Relaxed structures: CdZn5O6

In CdZn5O6, every Zn atom was replaced by Mg or Cu. Each began in the structure of CdZn5O6, and the atoms and the lattice relaxed within its symmetry.

CdMg5O6 (Cm), relaxed in PBEsol (VASP):
{"group": "Cm", "cell": {"a": 11.928, "b": 3.324, "c": 7.802, "beta": 103.23}, "sites": [["Cd", "2a", 0.2767, 0.5, 0.5558], ["Mg", "2a", 0.0527, 0, 0.6121], ["Mg", "2a", 0.1108, 0, 0.2157], ["Mg", "2a", 0.2227, 0.5, 0.9489], ["Mg", "2a", 0.396, 0, 0.2692], ["Mg", "2a", 0.4478, 0, 0.8919], ["O", "2a", 0.0928, 0.5, 0.0749], ["O", "2a", 0.1377, 0.5, 0.6969], ["O", "2a", 0.262, 0, 0.375], ["O", "2a", 0.317, 0, 0.0135], ["O", "2a", 0.4361, 0.5, 0.7553], ["O", "2a", 0.4872, 0.5, 0.3515]]}

CdCu5O6 (Cm), spin-polarized, relaxed in PBEsol (VASP):
{"group": "Cm", "cell": {"a": 12.076, "b": 3.342, "c": 7.273, "beta": 108.51}, "sites": [["Cd", "2a", 0.2299, 0, 0.4271], ["Cu", "2a", 0.0448, 0.5, 0.0653], ["Cu", "2a", 0.1027, 0.5, 0.7364], ["Cu", "2a", 0.279, 0, 0.0648], ["Cu", "2a", 0.3845, 0.5, 0.7855], ["Cu", "2a", 0.472, 0.5, 0.3972], ["O", "2a", 0.0103, 0, 0.6737], ["O", "2a", 0.0516, 0, 0.2074], ["O", "2a", 0.1919, 0.5, 0.0217], ["O", "2a", 0.2236, 0.5, 0.6156], ["O", "2a", 0.3851, 0, 0.9133], ["O", "2a", 0.3852, 0, 0.3315]]}
